Relaxed structures: Li3BS3

One point defect at a time was put into Li3BS3: Li vacancy (site 2 of 2); S vacancy (site 1 of 2); S vacancy (site 2 of 2). The perfect cell has 28 atoms. Its lattice was held, and the atoms relaxed.

Li3BS3 (Pnma), relaxed in PBEsol (VASP):
{"group": "Pnma", "cell": {"a": 8.073, "b": 9.956, "c": 6.112}, "sites": [["B", "4c", 0.1153, 0.75, 0.1204], ["Li", "4c", 0.0084, 0.25, 0.4482], ["Li", "8d", 0.1732, 0.5075, 0.9044], ["S", "4c", 0.1995, 0.75, 0.8425], ["S", "8d", 0.0731, 0.592, 0.2623]]}

A neutral Li vacancy (site 2 of 2) in Li3BS3 (Pnma), 28-atom cell, spin-polarized, relaxed in PBEsol (VASP):
27
Lattice="0 0 6.1123 8.073 0 0 0 9.9559 0" pbc="T T T"
Li 4.082 2.489 0.332
Li 6.675 0.037 0.602
Li 6.675 4.941 0.602
B 1.002 7.467 0.698
S 6.438 2.489 0.973
S 4.651 5.897 1.487
S 4.651 9.036 1.487
S 0.624 5.92 1.57
S 0.624 9.014 1.57
S 2.375 2.489 2.096
B 4.983 7.467 2.39
Li 2.658 0.036 2.458
Li 2.658 4.942 2.458
Li 0.028 2.489 2.749
Li 5.44 5.096 3.67
Li 5.44 9.838 3.67
B 3.08 2.489 3.784
S 5.64 7.467 4.065
S 7.451 0.918 4.523
S 7.451 4.06 4.523
S 3.434 0.92 4.647
S 3.434 4.058 4.647
S 1.669 7.467 5.145
B 7.117 2.489 5.39
Li 1.377 5.049 5.413
Li 1.377 9.884 5.413
Li 3.993 7.467 5.827

A neutral S vacancy (site 1 of 2) in Li3BS3 (Pnma), 28-atom cell, relaxed in PBEsol (VASP):
27
Lattice="0 0 6.1123 8.073 0 0 0 9.9559 0" pbc="T T T"
Li 4.114 2.491 0.327
Li 6.628 0.092 0.456
Li 6.745 4.758 0.659
B 0.917 7.543 0.699
S 6.496 2.36 1.029
S 4.73 5.903 1.499
S 4.643 9.045 1.469
S 0.543 9.128 1.547
S 0.639 5.952 1.559
S 2.377 2.514 2.11
Li 2.657 0.091 2.417
Li 2.685 4.924 2.423
B 5.026 7.493 2.352
Li 0.03 2.253 2.913
Li 8.023 7.507 3.311
Li 5.5 0.055 3.606
Li 5.485 5.057 3.728
B 3.077 2.522 3.8
S 5.706 7.544 4.055
S 7.446 3.791 4.563
S 3.405 0.936 4.654
S 3.426 4.093 4.671
S 1.583 7.578 5.113
Li 1.156 0.182 5.432
B 7.215 2.173 5.431
Li 1.327 5.098 5.425
Li 3.961 7.472 5.817

A neutral S vacancy (site 2 of 2) in Li3BS3 (Pnma), 28-atom cell, relaxed in PBEsol (VASP):
27
Lattice="0 0 6.1123 8.073 0 0 0 9.9559 0" pbc="T T T"
Li 4.1 2.489 0.322
Li 6.747 0.076 0.616
Li 6.747 4.902 0.616
B 1.153 7.467 0.634
S 6.473 2.489 0.953
S 4.683 5.893 1.468
S 4.683 9.041 1.468
S 0.693 5.933 1.565
S 0.693 9.001 1.565
S 2.424 2.489 2.106
Li 2.691 0.116 2.405
Li 2.691 4.861 2.405
B 4.971 7.467 2.352
Li 0.069 2.489 2.736
Li 7.863 7.467 3.22
Li 5.392 5.044 3.715
Li 5.392 9.89 3.715
B 3.041 2.489 3.824
S 5.556 7.467 4.087
S 7.493 0.908 4.503
S 7.493 4.07 4.503
S 3.37 0.907 4.693
S 3.37 4.071 4.693
B 7.163 2.489 5.371
Li 1.375 5.302 5.486
Li 1.375 9.632 5.486
Li 3.72 7.467 5.909
